Relaxed structures: NbWMo2Se8

Hydrostatic pressure was applied to NbWMo2Se8. The atoms and the lattice relaxed at each pressure.

NbWMo2Se8 (P3m1), at 2 GPa, relaxed in PBE+D3(BJ) (GPAW):
{"group": "P3m1", "cell": {"a": 3.288, "c": 24.799}, "sites": [["Mo", "1b", "1/3", "2/3", 0.6245], ["Mo", "1c", "2/3", "1/3", 0.3754], ["Nb", "1b", "1/3", "2/3", 0.1255], ["Se", "1b", "1/3", "2/3", 0.3084], ["Se", "1b", "1/3", "2/3", 0.4425], ["Se", "1b", "1/3", "2/3", 0.807], ["Se", "1b", "1/3", "2/3", 0.9421], ["Se", "1c", "2/3", "1/3", 0.0561], ["Se", "1c", "2/3", "1/3", 0.1949], ["Se", "1c", "2/3", "1/3", 0.5575], ["Se", "1c", "2/3", "1/3", 0.6916], ["W", "1c", "2/3", "1/3", 0.8746]]}

NbWMo2Se8 (P3m1), at 4 GPa, relaxed in PBE+D3(BJ) (GPAW):
{"group": "P3m1", "cell": {"a": 3.266, "c": 24.444}, "sites": [["Mo", "1b", "1/3", "2/3", 0.6245], ["Mo", "1c", "2/3", "1/3", 0.3754], ["Nb", "1b", "1/3", "2/3", 0.1255], ["Se", "1b", "1/3", "2/3", 0.3073], ["Se", "1b", "1/3", "2/3", 0.4435], ["Se", "1b", "1/3", "2/3", 0.8059], ["Se", "1b", "1/3", "2/3", 0.9432], ["Se", "1c", "2/3", "1/3", 0.0551], ["Se", "1c", "2/3", "1/3", 0.196], ["Se", "1c", "2/3", "1/3", 0.5564], ["Se", "1c", "2/3", "1/3", 0.6926], ["W", "1c", "2/3", "1/3", 0.8746]]}

NbWMo2Se8 (P3m1), at 6 GPa, relaxed in PBE+D3(BJ) (GPAW):
{"group": "P3m1", "cell": {"a": 3.247, "c": 24.163}, "sites": [["Mo", "1b", "1/3", "2/3", 0.6245], ["Mo", "1c", "2/3", "1/3", 0.3754], ["Nb", "1b", "1/3", "2/3", 0.1255], ["Se", "1b", "1/3", "2/3", 0.3064], ["Se", "1b", "1/3", "2/3", 0.4443], ["Se", "1b", "1/3", "2/3", 0.8051], ["Se", "1b", "1/3", "2/3", 0.9442], ["Se", "1c", "2/3", "1/3", 0.0543], ["Se", "1c", "2/3", "1/3", 0.1968], ["Se", "1c", "2/3", "1/3", 0.5555], ["Se", "1c", "2/3", "1/3", 0.6934], ["W", "1c", "2/3", "1/3", 0.8747]]}

NbWMo2Se8 (P3m1), at 8 GPa, relaxed in PBE+D3(BJ) (GPAW):
{"group": "P3m1", "cell": {"a": 3.229, "c": 23.937}, "sites": [["Mo", "1b", "1/3", "2/3", 0.6244], ["Mo", "1c", "2/3", "1/3", 0.3754], ["Nb", "1b", "1/3", "2/3", 0.1256], ["Se", "1b", "1/3", "2/3", 0.3057], ["Se", "1b", "1/3", "2/3", 0.445], ["Se", "1b", "1/3", "2/3", 0.8043], ["Se", "1b", "1/3", "2/3", 0.9449], ["Se", "1c", "2/3", "1/3", 0.0536], ["Se", "1c", "2/3", "1/3", 0.1976], ["Se", "1c", "2/3", "1/3", 0.5547], ["Se", "1c", "2/3", "1/3", 0.6941], ["W", "1c", "2/3", "1/3", 0.8746]]}
